PbSi4C7 (P-6)

PbSi4C7 was built from GeSi4C7 (P-6; itself made from C by substitution) by replacing Ge by Pb.

How was it computed?
VASP relaxed the cell in PBE+D3(BJ), with PBE PAW potentials (C, Si, Pb_d), a 520 eV cutoff, Gaussian smearing of 0.02 eV. That geometry also served for the hybrid HSE06@PBE (GPAW) and SCAN (VASP).

Computing times, on virtual CPUs of a shared server
Method | k-points | One run
PBE+D3(BJ) (VASP) | 6×6×4 | not given
SCAN (VASP) | 6×6×4 | not given
HSE06@PBE (GPAW) | 3×3×2 | 72 s on 2 CPUs
One run is the wall time to compute the 12-atom cell from scratch, at fixed geometry with those k-points, plus any analysis of its bands, orbitals and charges, which differs between methods.

Spin-orbit coupling is left out of the properties listed below, though the crystal holds Pb. The formation energy's elemental references include diamond-cubic C.

Where are the atoms?
The crystal is hexagonal (P-6). Its primitive cell in extended XYZ format, in Å:
12
Lattice="2.668 4.6211 0 2.668 -4.6211 0 0 0 -6.5468" pbc="T T T"
C 0 0 -3.273
C 1.744 -0.435 0
C 2.668 -1.54 0
C 2.668 -1.54 -3.273
C 4.087 -1.293 0
C 2.668 1.54 -3.273
C 2.173 -2.893 0
Si 0 0 0
Si 3.54 -3.074 -3.273
Si 3.56 -0.018 -3.273
Si 0.903 -1.529 -3.273
Pb 2.668 1.54 0

Si has 3 C at 1.76 to 1.80 Å; Pb has 3 C at 2.18 Å.

What does the calculation predict?
Property | Method and value
Band gap (eV) | PBE+D3(BJ) gives 0.23, HSE06@PBE gives 0.74, SCAN gives 0.43
Formation energy (eV/atom) | PBE+D3(BJ) gives 0.558
Volume per atom (Å³) | PBE+D3(BJ) gives 13.45

The PBE+D3(BJ) gap is so narrow that the bands may be crossed or inverted. The tight-binding model GFN1-xTB disagrees on the volume per atom, giving 14.60 Å³.

What is known of its stability?
In PBE+D3(BJ) it is unstable against its elements.